CaScPb6 (P4/mmm)

This crystal was modelled from CaScIn6 (P4/mmm) by replacing In by Pb.

The geometry is from r2SCAN (VASP, 450 eV cutoff) under symmetry constraints. Single-point runs followed with the hybrid HSE06 (VASP). Values from PBEsol (VASP) and the machine-learned potential PET-OMat-S follow a separate relaxation.

Computing times, on virtual CPUs of a shared Intel Xeon server
Method | k-points | One run
r2SCAN (VASP) | 8×8×4 | not given
r2SCAN (GPAW) | 8×8×4 | 7.5 min on 8 CPUs
PBEsol (VASP) | 8×8×4 | not given
TPSS (VASP) | 8×8×4 | not given
HSE06 (VASP) | 8×8×4 | not given
PET-OMat-S | n/a | under 1 s on 1 CPU
One run is the wall time to compute the 8-atom cell from scratch, at fixed geometry with those k-points, plus any analysis of its bands, orbitals and charges, which differs between methods. HSE06 (VASP) takes its exact exchange from every second k-point along each axis.

HSE06 tends to make a metal's bands too wide and its moments too large, so a GGA is often nearer to measurement. The density of states is a broadened average over interpolated bands, and can be 20% or more from the value at the Fermi level itself.

The crystal is tetragonal (P4/mmm). Its primitive cell in fractional coordinates:
a, b, c = 4.876, 4.876, 9.601 Å; α, β, γ = 90°, 90°, 90°
Ca 0 0 0
Sc 0 0 0.5
Pb 0.5 0.5 0
Pb 0.5 0.5 0.5
Pb 0 0.5 0.2584
Pb 0 0.5 0.7416
Pb 0.5 0 0.2584
Pb 0.5 0 0.7416

At 0 K, PET-OMat-S finds no imaginary vibration in a supercell of 32 atoms.

Property | Method and value
Formation energy (eV/atom) | r2SCAN gives −0.304, PBEsol gives −0.278, PET-OMat-S gives −0.233
Volume per atom (Å³) | r2SCAN gives 28.53, PBEsol gives 27.62, PET-OMat-S gives 29.32
Bulk modulus (GPa) | PET-OMat-S gives 43
Density of states at E_F (states/eV per atom) | r2SCAN gives 0.58, HSE06 gives 0.49, PBEsol gives 0.60

It has no band gap in r2SCAN, and the states at the Fermi level are mainly Pb p and Sc d. It has none in HSE06 either.